Orthorhombic RuAg3 from first principles

This crystal was derived from CoCu3 (Cmmm; itself made from NiCu3 by substitution) by replacing Cu by Ag, then replacing Co by Ru.

VASP relaxed the cell in PBEsol, with PBE PAW potentials (Ru_pv, Ag), a 450 eV cutoff, Gaussian smearing of 0.1 eV. That geometry also served for r2SCAN (VASP). A copy was also relaxed with the machine-learned potential PET-OMat-S.

Computing times, on virtual CPUs of a shared server
Method | k-points | One run
PBEsol (VASP) | 16×16×5 | 2.4 min on 2 CPUs
r2SCAN (VASP) | 16×16×5 | 15 min on 4 CPUs
PET-OMat-S | n/a | under 1 s on 1 CPU
One run is the wall time to compute the 4-atom cell from scratch, at fixed geometry with those k-points, plus any analysis of its bands, orbitals and charges, which differs between methods.

A machine-learned potential finds that this structure, once disturbed, distorts and gains at least 42 meV per atom. The density of states is a broadened average over interpolated bands, and can be 20% or more from the value at the Fermi level itself. The Fermi velocity is from interpolated bands, which at times puts it 10 to 20% too low. Bulk RuAg3 was computed with parallel spins. At its relaxed geometry under PBEsol, the lower of two antiparallel starts ends within 15 meV per magnetic atom, so the true order is left open.

The crystal is orthorhombic (Cmmm). Its primitive cell in POSCAR format:
RuAg3
1.0
1.4137 -2.3299 0
1.4137 2.3299 0
0 0 9.6364
Ru Ag
1 3
Direct
0 0 0
0.5 0.5 0.7537
0 0 0.5
0.5 0.5 0.2463

Property | PBEsol | PET-OMat-S | r2SCAN
Formation energy (eV/atom) | 0.365 | 0.344 | n/a
Spin moment per atom (μB) | 0.19 | n/a | 0.36
Volume per atom (Å³) | 15.87 | 16.74 | n/a
Density of states at E_F (states/eV per atom) | 0.76 | n/a | 0.54
Mean Fermi velocity (10⁵ m/s) | 4.6 | n/a | 6.4

It has no band gap in PBEsol, and the states at the Fermi level are mainly Ru d.

At 0 K, PET-OMat-S finds it unstable, with imaginary vibration at the zone centre (down to 59i cm⁻¹). In PBEsol it is unstable against its elements.